Relaxed structures: InC

In InC, every In atom was replaced by Al or Nb. Each began in the structure of InC, and the atoms and the lattice relaxed within its symmetry.

InC (P63/mmc), relaxed in PBEsol (VASP):
{"group": "P6_3/mmc", "cell": {"a": 3.839, "c": 5.002}, "sites": [["C", "2c", "1/3", "2/3", 0.25], ["In", "2d", "1/3", "2/3", 0.75]]}

InC (P63/mmc), relaxed in PW91 (GPAW):
{"group": "P6_3/mmc", "cell": {"a": 3.865, "c": 5.106}, "sites": [["C", "2c", "1/3", "2/3", 0.25], ["In", "2d", "1/3", "2/3", 0.75]]}

InC (P63/mmc), relaxed in vdW-DF2 (SIESTA) (doubtful: it relaxed to a cell whose proportions differ from the given one's by over 8%):
{"group": "P6_3/mmc", "cell": {"a": 3.964, "c": 5.638}, "sites": [["C", "2c", "1/3", "2/3", 0.25], ["In", "2d", "1/3", "2/3", 0.75]]}

AlC (P63/mmc), unstable to distortion according to a learned potential, relaxed in PBEsol (VASP):
{"group": "P6_3/mmc", "cell": {"a": 3.475, "c": 4.349}, "sites": [["Al", "2d", "1/3", "2/3", 0.75], ["C", "2c", "1/3", "2/3", 0.25]]}

AlC (P63/mmc), unstable to distortion according to a learned potential, relaxed in r2SCAN (VASP):
{"group": "P6_3/mmc", "cell": {"a": 3.468, "c": 4.356}, "sites": [["Al", "2d", "1/3", "2/3", 0.75], ["C", "2c", "1/3", "2/3", 0.25]]}

AlC (P63/mmc), unstable to distortion according to a learned potential, relaxed in vdW-DF2 (SIESTA):
{"group": "P6_3/mmc", "cell": {"a": 3.506, "c": 4.709}, "sites": [["Al", "2d", "1/3", "2/3", 0.75], ["C", "2c", "1/3", "2/3", 0.25]]}

NbC (P63/mmc), relaxed in PW91 (GPAW):
{"group": "P6_3/mmc", "cell": {"a": 3.698, "c": 4.44}, "sites": [["C", "2c", "1/3", "2/3", 0.25], ["Nb", "2d", "1/3", "2/3", 0.75]]}

NbC (P63/mmc), relaxed in vdW-DF2 (SIESTA):
{"group": "P6_3/mmc", "cell": {"a": 3.78, "c": 4.551}, "sites": [["C", "2c", "1/3", "2/3", 0.25], ["Nb", "2d", "1/3", "2/3", 0.75]]}
